Relaxed structures: Ga2Te5

In Ga2Te5, one Ga atom in 16 was replaced by Al, Hg or Pb. All runs used one cell of 56 atoms, in which the atoms and the lattice relaxed.

Ga2Te5 (I4/m), relaxed in r2SCAN+rVV10 (our DFT code):
{"group": "I4/m", "cell": {"a": 7.995, "c": 6.869}, "sites": [["Ga", "4d", 0, 0.5, 0.25], ["Te", "2a", 0, 0, 0], ["Te", "8h", 0.1694, 0.3139, 0.5]]}

Ga2Te5 (I4/m), relaxed in sX-LDA (VASP):
{"group": "I4/m", "cell": {"a": 7.879, "c": 6.818}, "sites": [["Ga", "4d", 0, 0.5, 0.25], ["Te", "2a", 0, 0, 0], ["Te", "8h", 0.1717, 0.313, 0.5]]}

Al substituting for Ga in Ga2Te5 (I4/m), 1 in 16, relaxed in r2SCAN (our DFT code):
{"group": "I-4", "cell": {"a": 16.302, "c": 13.84}, "sites": [["Al", "2a", 0, 0, 0], ["Ga", "2b", 0, 0, 0.5], ["Ga", "2c", 0, 0.5, 0.25], ["Ga", "2d", 0, 0.5, 0.75], ["Ga", "4e", 0, 0, 0.2491], ["Ga", "4f", 0, 0.5, 0.0004], ["Ga", "8g", 0.2495, 0.7501, 0.7497], ["Ga", "8g", 0.2497, 0.2499, 0.5002], ["Te", "8g", 0.0002, 0.2508, 0.8752], ["Te", "8g", 0.0003, 0.7503, 0.3749], ["Te", "8g", 0.0856, 0.0885, 0.6254], ["Te", "8g", 0.0857, 0.0888, 0.1245], ["Te", "8g", 0.0858, 0.5884, 0.6249], ["Te", "8g", 0.0859, 0.5884, 0.1251], ["Te", "8g", 0.1613, 0.8358, 0.6245], ["Te", "8g", 0.1613, 0.3358, 0.6252], ["Te", "8g", 0.1617, 0.3357, 0.1253], ["Te", "8g", 0.162, 0.8357, 0.1248]]}

Al substituting for Ga in Ga2Te5 (I4/m), 1 in 16, relaxed in PBEsol (our DFT code):
{"group": "I-4", "cell": {"a": 15.746, "c": 13.632}, "sites": [["Al", "2a", 0, 0, 0], ["Ga", "2b", 0, 0, 0.5], ["Ga", "2c", 0, 0.5, 0.25], ["Ga", "2d", 0, 0.5, 0.75], ["Ga", "4e", 0, 0, 0.2493], ["Ga", "4f", 0, 0.5, 0.0003], ["Ga", "8g", 0.2496, 0.7501, 0.7496], ["Ga", "8g", 0.2498, 0.25, 0.5004], ["Te", "8g", 0.0001, 0.7501, 0.375], ["Te", "8g", 0.0004, 0.2507, 0.8752], ["Te", "8g", 0.085, 0.0968, 0.6254], ["Te", "8g", 0.085, 0.5969, 0.6249], ["Te", "8g", 0.0851, 0.5969, 0.125], ["Te", "8g", 0.0852, 0.097, 0.1246], ["Te", "8g", 0.153, 0.3352, 0.6253], ["Te", "8g", 0.153, 0.8351, 0.6243], ["Te", "8g", 0.1533, 0.3351, 0.1254], ["Te", "8g", 0.1534, 0.8351, 0.1248]]}

Al substituting for Ga in Ga2Te5 (I4/m), 1 in 16, relaxed in r2SCAN+rVV10 (our DFT code):
{"group": "I-4", "cell": {"a": 15.997, "c": 13.738}, "sites": [["Al", "2a", 0, 0, 0], ["Ga", "2b", 0, 0, 0.5], ["Ga", "2c", 0, 0.5, 0.25], ["Ga", "2d", 0, 0.5, 0.75], ["Ga", "4e", 0, 0, 0.2492], ["Ga", "4f", 0, 0.5, 0.0004], ["Ga", "8g", 0.2495, 0.7502, 0.7498], ["Ga", "8g", 0.2497, 0.2499, 0.5002], ["Te", "8g", 0.0003, 0.7502, 0.3749], ["Te", "8g", 0.0004, 0.2508, 0.8752], ["Te", "8g", 0.0846, 0.0929, 0.6253], ["Te", "8g", 0.0847, 0.593, 0.6249], ["Te", "8g", 0.0848, 0.0932, 0.1246], ["Te", "8g", 0.0848, 0.593, 0.125], ["Te", "8g", 0.1568, 0.8348, 0.6245], ["Te", "8g", 0.1568, 0.3348, 0.6252], ["Te", "8g", 0.1572, 0.3347, 0.1253], ["Te", "8g", 0.1575, 0.8346, 0.125]]}

Al substituting for Ga in Ga2Te5 (I4/m), 1 in 16, relaxed in HSE06 (VASP):
{"group": "I-4", "cell": {"a": 16.195, "c": 13.824}, "sites": [["Al", "2a", 0, 0, 0], ["Ga", "2b", 0, 0, 0.5], ["Ga", "2c", 0, 0.5, 0.25], ["Ga", "2d", 0, 0.5, 0.75], ["Ga", "4e", 0, 0, 0.249], ["Ga", "4f", 0, 0.5, 0.0004], ["Ga", "8g", 0.2496, 0.75, 0.7497], ["Ga", "8g", 0.2497, 0.25, 0.5003], ["Te", "8g", 0.0002, 0.2507, 0.8753], ["Te", "8g", 0.0003, 0.7503, 0.3749], ["Te", "8g", 0.0864, 0.0884, 0.6254], ["Te", "8g", 0.0865, 0.0887, 0.1243], ["Te", "8g", 0.0867, 0.5884, 0.6249], ["Te", "8g", 0.0867, 0.5884, 0.125], ["Te", "8g", 0.1612, 0.3367, 0.6252], ["Te", "8g", 0.1613, 0.8366, 0.6246], ["Te", "8g", 0.1618, 0.3366, 0.1253], ["Te", "8g", 0.1618, 0.8366, 0.1247]]}

Al substituting for Ga in Ga2Te5 (I4/m), 1 in 16, relaxed in sX-LDA (VASP):
{"group": "I-4", "cell": {"a": 15.738, "c": 13.635}, "sites": [["Al", "2a", 0, 0, 0], ["Ga", "2b", 0, 0, 0.5], ["Ga", "2c", 0, 0.5, 0.25], ["Ga", "2d", 0, 0.5, 0.75], ["Ga", "4e", 0, 0, 0.2491], ["Ga", "4f", 0, 0.5, 0.0003], ["Ga", "8g", 0.2496, 0.7501, 0.7499], ["Ga", "8g", 0.2497, 0.2499, 0.5001], ["Te", "8g", 0.0002, 0.7502, 0.3749], ["Te", "8g", 0.0004, 0.2505, 0.8754], ["Te", "8g", 0.0856, 0.0936, 0.1238], ["Te", "8g", 0.0856, 0.0938, 0.6254], ["Te", "8g", 0.0858, 0.5939, 0.625], ["Te", "8g", 0.0858, 0.5939, 0.125], ["Te", "8g", 0.1559, 0.8359, 0.6247], ["Te", "8g", 0.1559, 0.3359, 0.6251], ["Te", "8g", 0.1562, 0.3357, 0.1252], ["Te", "8g", 0.1564, 0.8357, 0.1249]]}

Hg substituting for Ga in Ga2Te5 (I4/m), 1 in 16, relaxed in r2SCAN (our DFT code):
{"group": "I-4", "cell": {"a": 16.233, "c": 13.942}, "sites": [["Ga", "2b", 0, 0, 0.5], ["Ga", "2c", 0, 0.5, 0.25], ["Ga", "2d", 0, 0.5, 0.75], ["Ga", "4e", 0, 0, 0.254], ["Ga", "4f", 0, 0.5, 0.5016], ["Ga", "8g", 0.2481, 0.7499, 0.2481], ["Ga", "8g", 0.2481, 0.7516, 0.9988], ["Hg", "2a", 0, 0, 0], ["Te", "8g", 0.0001, 0.7487, 0.377], ["Te", "8g", 0.0022, 0.7535, 0.8702], ["Te", "8g", 0.085, 0.589, 0.1246], ["Te", "8g", 0.085, 0.5893, 0.6251], ["Te", "8g", 0.0861, 0.0899, 0.6226], ["Te", "8g", 0.0882, 0.0933, 0.1378], ["Te", "8g", 0.1584, 0.8358, 0.1246], ["Te", "8g", 0.1597, 0.3348, 0.1255], ["Te", "8g", 0.1623, 0.3357, 0.6275], ["Te", "8g", 0.1632, 0.835, 0.6226]]}

Hg substituting for Ga in Ga2Te5 (I4/m), 1 in 16, relaxed in PBEsol (our DFT code):
{"group": "I-4", "cell": {"a": 15.659, "c": 13.736}, "sites": [["Ga", "2b", 0, 0, 0.5], ["Ga", "2c", 0, 0.5, 0.25], ["Ga", "2d", 0, 0.5, 0.75], ["Ga", "4e", 0, 0, 0.2525], ["Ga", "4f", 0, 0.5, 0.5012], ["Ga", "8g", 0.2485, 0.75, 0.2479], ["Ga", "8g", 0.2486, 0.7512, 0.9988], ["Hg", "2a", 0, 0, 0], ["Te", "8g", 0.0004, 0.7491, 0.3763], ["Te", "8g", 0.0016, 0.7522, 0.8702], ["Te", "8g", 0.0842, 0.5982, 0.6249], ["Te", "8g", 0.0842, 0.5978, 0.1247], ["Te", "8g", 0.0853, 0.0984, 0.6231], ["Te", "8g", 0.0878, 0.102, 0.1365], ["Te", "8g", 0.1505, 0.8352, 0.1243], ["Te", "8g", 0.1514, 0.3341, 0.126], ["Te", "8g", 0.1531, 0.3347, 0.6275], ["Te", "8g", 0.1537, 0.834, 0.6228]]}

Hg substituting for Ga in Ga2Te5 (I4/m), 1 in 16, relaxed in r2SCAN+rVV10 (our DFT code):
{"group": "I-4", "cell": {"a": 15.919, "c": 13.839}, "sites": [["Ga", "2b", 0, 0, 0.5], ["Ga", "2c", 0, 0.5, 0.25], ["Ga", "2d", 0, 0.5, 0.75], ["Ga", "4e", 0, 0, 0.2531], ["Ga", "4f", 0, 0.5, 0.5015], ["Ga", "8g", 0.2481, 0.7502, 0.2477], ["Ga", "8g", 0.2483, 0.7515, 0.9985], ["Hg", "2a", 0, 0, 0], ["Te", "8g", 0.0001, 0.749, 0.3767], ["Te", "8g", 0.0022, 0.7532, 0.8705], ["Te", "8g", 0.0839, 0.5941, 0.6249], ["Te", "8g", 0.084, 0.5936, 0.1246], ["Te", "8g", 0.0849, 0.0945, 0.6229], ["Te", "8g", 0.0874, 0.0982, 0.1371], ["Te", "8g", 0.1539, 0.835, 0.124], ["Te", "8g", 0.1554, 0.3339, 0.1261], ["Te", "8g", 0.1574, 0.3346, 0.6276], ["Te", "8g", 0.1582, 0.8335, 0.6225]]}

Pb substituting for Ga in Ga2Te5 (I4/m), 1 in 16, spin-polarized, relaxed in r2SCAN (our DFT code):
{"group": "I-4", "cell": {"a": 16.306, "c": 13.98}, "sites": [["Ga", "2b", 0, 0, 0.5], ["Ga", "2c", 0, 0.5, 0.25], ["Ga", "2d", 0, 0.5, 0.75], ["Ga", "4e", 0, 0, 0.2567], ["Ga", "4f", 0, 0.5, 0.5002], ["Ga", "8g", 0.2476, 0.7504, 0.2463], ["Ga", "8g", 0.248, 0.2481, 0.0034], ["Pb", "2a", 0, 0, 0], ["Te", "8g", 0.0003, 0.2513, 0.3771], ["Te", "8g", 0.0021, 0.7493, 0.8696], ["Te", "8g", 0.085, 0.5884, 0.1247], ["Te", "8g", 0.0853, 0.5882, 0.6245], ["Te", "8g", 0.0869, 0.089, 0.6218], ["Te", "8g", 0.0917, 0.0963, 0.1479], ["Te", "8g", 0.16, 0.8372, 0.1223], ["Te", "8g", 0.1613, 0.3359, 0.1277], ["Te", "8g", 0.1621, 0.335, 0.6292], ["Te", "8g", 0.1643, 0.8341, 0.6209]]}

Pb substituting for Ga in Ga2Te5 (I4/m), 1 in 16, spin-polarized, relaxed in PBEsol (our DFT code):
{"group": "I-4", "cell": {"a": 15.751, "c": 13.764}, "sites": [["Ga", "2b", 0, 0, 0.5], ["Ga", "2c", 0, 0.5, 0.25], ["Ga", "2d", 0, 0.5, 0.75], ["Ga", "4e", 0, 0, 0.2562], ["Ga", "4f", 0, 0.5, 0.5002], ["Ga", "8g", 0.2477, 0.7508, 0.2467], ["Ga", "8g", 0.248, 0.2483, 0.0034], ["Pb", "2a", 0, 0, 0], ["Te", "8g", 0.0005, 0.2513, 0.3768], ["Te", "8g", 0.0014, 0.749, 0.8702], ["Te", "8g", 0.0842, 0.5969, 0.1248], ["Te", "8g", 0.0844, 0.5968, 0.6245], ["Te", "8g", 0.0865, 0.0972, 0.6221], ["Te", "8g", 0.0916, 0.1044, 0.1477], ["Te", "8g", 0.1519, 0.8368, 0.1224], ["Te", "8g", 0.153, 0.3355, 0.1282], ["Te", "8g", 0.1535, 0.3343, 0.6289], ["Te", "8g", 0.1558, 0.8335, 0.6216]]}

Pb substituting for Ga in Ga2Te5 (I4/m), 1 in 16, spin-polarized, relaxed in r2SCAN+rVV10 (our DFT code):
{"group": "I-4", "cell": {"a": 15.999, "c": 13.872}, "sites": [["Ga", "2b", 0, 0, 0.5], ["Ga", "2c", 0, 0.5, 0.25], ["Ga", "2d", 0, 0.5, 0.75], ["Ga", "4e", 0, 0, 0.2561], ["Ga", "4f", 0, 0.5, 0.5002], ["Ga", "8g", 0.2476, 0.7509, 0.2463], ["Ga", "8g", 0.2479, 0.2481, 0.0034], ["Pb", "2a", 0, 0, 0], ["Te", "8g", 0.0005, 0.2512, 0.377], ["Te", "8g", 0.0021, 0.7493, 0.8702], ["Te", "8g", 0.084, 0.593, 0.1247], ["Te", "8g", 0.0844, 0.5926, 0.6244], ["Te", "8g", 0.0858, 0.0934, 0.6221], ["Te", "8g", 0.0906, 0.1009, 0.1473], ["Te", "8g", 0.1554, 0.8365, 0.122], ["Te", "8g", 0.1571, 0.3351, 0.128], ["Te", "8g", 0.1574, 0.3339, 0.6289], ["Te", "8g", 0.1597, 0.8327, 0.621]]}

Pb substituting for Ga in Ga2Te5 (I4/m), 1 in 16, spin-polarized, relaxed in HSE06 (VASP):
{"group": "I-4", "cell": {"a": 16.211, "c": 13.968}, "sites": [["Ga", "2b", 0, 0, 0.5], ["Ga", "2c", 0, 0.5, 0.25], ["Ga", "2d", 0, 0.5, 0.75], ["Ga", "4e", 0, 0, 0.2565], ["Ga", "4f", 0, 0.5, 0.5002], ["Ga", "8g", 0.2476, 0.7502, 0.2463], ["Ga", "8g", 0.248, 0.2482, 0.0032], ["Pb", "2a", 0, 0, 0], ["Te", "8g", 0.0003, 0.2513, 0.3769], ["Te", "8g", 0.0024, 0.7493, 0.8694], ["Te", "8g", 0.0858, 0.5884, 0.1248], ["Te", "8g", 0.0862, 0.5879, 0.6246], ["Te", "8g", 0.0878, 0.0888, 0.6218], ["Te", "8g", 0.0924, 0.0964, 0.1476], ["Te", "8g", 0.1602, 0.8379, 0.1225], ["Te", "8g", 0.1614, 0.3367, 0.1277], ["Te", "8g", 0.1624, 0.3358, 0.6293], ["Te", "8g", 0.1642, 0.8351, 0.6212]]}

Pb substituting for Ga in Ga2Te5 (I4/m), 1 in 16, spin-polarized, relaxed in sX-LDA (VASP):
{"group": "I-4", "cell": {"a": 15.75, "c": 13.773}, "sites": [["Ga", "2b", 0, 0, 0.5], ["Ga", "2c", 0, 0.5, 0.25], ["Ga", "2d", 0, 0.5, 0.75], ["Ga", "4e", 0, 0, 0.2563], ["Ga", "4f", 0, 0.5, 0.5002], ["Ga", "8g", 0.2473, 0.7509, 0.2462], ["Ga", "8g", 0.2478, 0.2482, 0.0035], ["Pb", "2a", 0, 0, 0], ["Te", "8g", 0.0007, 0.2512, 0.3769], ["Te", "8g", 0.0023, 0.7492, 0.8698], ["Te", "8g", 0.085, 0.5938, 0.1247], ["Te", "8g", 0.0855, 0.5933, 0.6245], ["Te", "8g", 0.087, 0.0942, 0.6219], ["Te", "8g", 0.0917, 0.1018, 0.1475], ["Te", "8g", 0.1548, 0.8377, 0.1219], ["Te", "8g", 0.1562, 0.3363, 0.1283], ["Te", "8g", 0.1566, 0.3348, 0.6291], ["Te", "8g", 0.1589, 0.8337, 0.6211]]}
